Relaxed structures: Zr2NbIn

In Zr2NbIn, every Zr atom was replaced by Hf or Ta. Each began in the structure of Zr2NbIn, and the atoms and the lattice relaxed within its symmetry.

Zr2NbIn (P4/mmm), relaxed in PBEsol (our DFT code):
{"group": "P4/mmm", "cell": {"a": 3.517, "c": 6.652}, "sites": [["In", "1d", 0.5, 0.5, 0.5], ["Nb", "1c", 0.5, 0.5, 0], ["Zr", "2g", 0, 0, 0.2339]]}

Zr2NbIn (P4/mmm), relaxed in vdW-DF-cx (VASP):
{"group": "P4/mmm", "cell": {"a": 3.525, "c": 6.665}, "sites": [["In", "1d", 0.5, 0.5, 0.5], ["Nb", "1c", 0.5, 0.5, 0], ["Zr", "2g", 0, 0, 0.2346]]}

Zr2NbIn (P4/mmm), relaxed in OFR2 (VASP):
{"group": "P4/mmm", "cell": {"a": 3.529, "c": 6.685}, "sites": [["In", "1d", 0.5, 0.5, 0.5], ["Nb", "1c", 0.5, 0.5, 0], ["Zr", "2g", 0, 0, 0.2342]]}

Hf2NbIn (P4/mmm), relaxed in vdW-DF-cx (VASP):
{"group": "P4/mmm", "cell": {"a": 3.488, "c": 6.685}, "sites": [["Hf", "2g", 0, 0, 0.2319], ["In", "1d", 0.5, 0.5, 0.5], ["Nb", "1c", 0.5, 0.5, 0]]}

Hf2NbIn (P4/mmm), relaxed in r2SCAN (our DFT code):
{"group": "P4/mmm", "cell": {"a": 3.517, "c": 6.754}, "sites": [["Hf", "2g", 0, 0, 0.2313], ["In", "1d", 0.5, 0.5, 0.5], ["Nb", "1c", 0.5, 0.5, 0]]}

Hf2NbIn (P4/mmm), relaxed in OFR2 (VASP):
{"group": "P4/mmm", "cell": {"a": 3.488, "c": 6.685}, "sites": [["Hf", "2g", 0, 0, 0.2318], ["In", "1d", 0.5, 0.5, 0.5], ["Nb", "1c", 0.5, 0.5, 0]]}

Ta2NbIn (P4/mmm), relaxed in vdW-DF-cx (VASP):
{"group": "P4/mmm", "cell": {"a": 3.425, "c": 6.316}, "sites": [["In", "1d", 0.5, 0.5, 0.5], ["Nb", "1c", 0.5, 0.5, 0], ["Ta", "2g", 0, 0, 0.2298]]}

Ta2NbIn (P4/mmm), relaxed in r2SCAN (our DFT code):
{"group": "P4/mmm", "cell": {"a": 3.438, "c": 6.358}, "sites": [["In", "1d", 0.5, 0.5, 0.5], ["Nb", "1c", 0.5, 0.5, 0], ["Ta", "2g", 0, 0, 0.2279]]}

Ta2NbIn (P4/mmm), relaxed in OFR2 (VASP):
{"group": "P4/mmm", "cell": {"a": 3.42, "c": 6.316}, "sites": [["In", "1d", 0.5, 0.5, 0.5], ["Nb", "1c", 0.5, 0.5, 0], ["Ta", "2g", 0, 0, 0.2288]]}

Ta2NbIn (P4/mmm), held on the lattice of Zr2NbIn, relaxed in PBEsol (our DFT code):
{"group": "P4/mmm", "cell": {"a": 3.517, "c": 6.651}, "sites": [["In", "1d", 0.5, 0.5, 0.5], ["Nb", "1c", 0.5, 0.5, 0], ["Ta", "2g", 0, 0, 0.2172]]}

Ta2NbIn (P4/mmm), held on the lattice of Zr2NbIn, relaxed in vdW-DF-cx (VASP):
{"group": "P4/mmm", "cell": {"a": 3.525, "c": 6.665}, "sites": [["In", "1d", 0.5, 0.5, 0.5], ["Nb", "1c", 0.5, 0.5, 0], ["Ta", "2g", 0, 0, 0.218]]}

Ta2NbIn (P4/mmm), held on the lattice of Zr2NbIn, relaxed in r2SCAN (our DFT code):
{"group": "P4/mmm", "cell": {"a": 3.552, "c": 6.754}, "sites": [["In", "1d", 0.5, 0.5, 0.5], ["Nb", "1c", 0.5, 0.5, 0], ["Ta", "2g", 0, 0, 0.215]]}

Ta2NbIn (P4/mmm), held on the lattice of Zr2NbIn, relaxed in OFR2 (VASP):
{"group": "P4/mmm", "cell": {"a": 3.529, "c": 6.686}, "sites": [["In", "1d", 0.5, 0.5, 0.5], ["Nb", "1c", 0.5, 0.5, 0], ["Ta", "2g", 0, 0, 0.2165]]}
